Crystal record: Ti6Rh2MnCo3 (I4mm)

This crystal was derived from Ti3IrCo2 (P4/mmm) by replacing Ir by Rh, then replacing 25% of the Co by Mn in an ordered pattern.

How was it computed?
PBEsol: plane-wave DFT, gave the structure
MACE-MPA-0: machine-learned potential, relaxed for itself
r2SCAN: meta-GGA DFT, relaxed for itself

Computing times, on virtual CPUs of a shared AMD EPYC server
Method | k-points | One run
PBEsol | 7×7×7 | 5.1 min on 1 CPU
r2SCAN | 7×7×7 | 3.7 min on 1 CPU
MACE-MPA-0 | n/a | under 1 s on 1 CPU
One run is the wall time to compute the 12-atom cell from scratch, at fixed geometry with those k-points, plus any analysis of its bands, orbitals and charges, which differs between methods.

The formation energy's elemental references include antiferromagnetic fcc Mn. Bulk Ti6Rh2MnCo3 was computed with parallel spins. At its relaxed geometry under PBEsol, the lower of two antiparallel starts ends within 15 meV per magnetic atom, so the true order is left open.

Where are the atoms?
data_Ti6Rh2MnCo3
_symmetry_space_group_name_H-M 'I4mm'
_symmetry_Int_Tables_number 107
_cell_length_a 4.203
_cell_length_b 4.203
_cell_length_c 17.985
_cell_angle_alpha 90
_cell_angle_beta 90
_cell_angle_gamma 90
loop_
_atom_site_label
_atom_site_fract_x
_atom_site_fract_y
_atom_site_fract_z
Ti1 0 0.5 0.0005
Ti2 0 0.5 0.16
Ti3 0 0.5 0.3396
Mn1 0 0 0.0819
Co1 0 0 0.581
Co2 0 0 0.4168
Co3 0 0 0.918
Rh1 0 0 0.2506
Rh2 0 0 0.7514

What is known of its stability?
At 0 K, PBEsol finds no imaginary vibration at the zone centre. Its PBEsol energy of mixing from Ti3RhCo2 and Ti3RhMn2 in the P4/mmm structure is −13 meV/atom.

What does the calculation predict?
Property | PBEsol | MACE-MPA-0 | r2SCAN
Formation energy (eV/atom) | −0.536 | −0.521 | n/a
Spin moment per atom (μB) | 0.15 | n/a | 0.29
Volume per atom (Å³) | 13.24 | 13.72 | n/a
Bulk modulus (GPa) | 191 | 167 | n/a

It has no band gap in PBEsol, and the states at the Fermi level are mainly Ti d and Co d.